Relaxed structures: WCo2

In WCo2, the spins of the Co atoms were started parallel, alternating in sign from one plane of Co to the next, or absent. The atoms, the lattice and the sizes of the moments relaxed in each state.

WCo2 (Fd-3m), spins ferromagnetic, unstable to distortion according to a learned potential, relaxed in PBEsol (VASP):
{"group": "Fd-3m", "origin": 2, "cell": {"a": 6.529}, "sites": [["Co", "16d", 0, 0, 0.5], ["W", "8a", 0.125, 0.125, 0.125]]}

WCo2 (Fd-3m), spins alternating (001) planes, relaxed in PBEsol (VASP):
{"group": "Fd-3m", "origin": 2, "cell": {"a": 6.529}, "sites": [["Co", "16c", 0, 0, 0], ["W", "8b", 0.125, 0.125, 0.625]]}

WCo2 (Fd-3m), no spin, relaxed in PBEsol (VASP):
{"group": "Fd-3m", "origin": 2, "cell": {"a": 6.529}, "sites": [["Co", "16d", 0, 0, 0.5], ["W", "8a", 0.125, 0.125, 0.125]]}
